Crystal record: Zr3InN (Pmmm)

The starting structure is a calculated one from the Alexandria database (agm003109851).

Our DFT code relaxed the cell in r2SCAN, with our DFT code's soft PAW datasets, plane waves to 500 eV, Gaussian smearing of 0.1 eV. A copy was also relaxed with PBEsol (our DFT code).

Computing times, on virtual CPUs of a shared AMD EPYC server
Method | k-points | One run
r2SCAN (our DFT code) | 12×9×6 | 53 s on 1 CPU
PBEsol (our DFT code) | 12×9×6 | 33 s on 1 CPU
SCAN (VASP) | 12×9×6 | not given
mBEEF (VASP) | 12×9×6 | not given
HSE06 (our DFT code) | 10×7×5 | 44 s on 4 CPUs
One run is the wall time to compute the 5-atom cell from scratch, at fixed geometry with those k-points, plus any analysis of its bands, orbitals and charges, which differs between methods.

The plasma energy is the unscreened one, from the bands' slopes on the Fermi surface, which was sampled on a fine grid of its own, and not on the k-mesh. It is not the plasmon's energy, which is shifted by transitions between bands. Among metals that have been measured, Drude fits to optical data mostly come within 10% of such values for simple and noble metals. They are up to about 40% lower for transition metals and their compounds, and lower still for strongly correlated ones. The mean over directions is a root mean square. The resistivity is only the part that phonons cause in a perfect, ordered crystal, by the Boltzmann equation with harmonic phonons and no thermal expansion. In tests, half of 74 compounds measured 1.1 to 2 times r2SCAN's value, or 1.2 to 2.1 times PBEsol's, in part from their defects. A quarter measured more, carbides often several times as much, and a few about a third less than was computed. The mean over directions is the inverse of the mean conductivity, and is near a polycrystal's value.

Formation energy (eV/atom): r2SCAN gives −0.991, PBEsol gives −0.980
Volume per atom (Å³): r2SCAN gives 18.74, PBEsol gives 18.19
Resistivity from phonons at 300 K (mean over directions), in μΩ cm: PBEsol gives 65.7
Drude plasma energy (mean over directions), in eV: r2SCAN gives 3.39, PBEsol gives 3.40

It has no band gap in r2SCAN, and the states at the Fermi level are mainly Zr d. It has none in HSE06 either.

At 0 K, r2SCAN finds an imaginary vibration in a supercell of 600 atoms, which may only come from too few k-points, though PBEsol finds no imaginary vibration in a supercell of 120 atoms.

{"space_group": "Pmmm (No. 47)", "abc_angstrom": [3.34, 4.39, 6.39], "angles": [90, 90, 90], "sites": [["N", "1e", 0, 0.5, 0], ["Zr", "1a", 0, 0, 0], ["Zr", "2t", 0.5, 0.5, 0.2396], ["In", "1c", 0, 0, 0.5]]}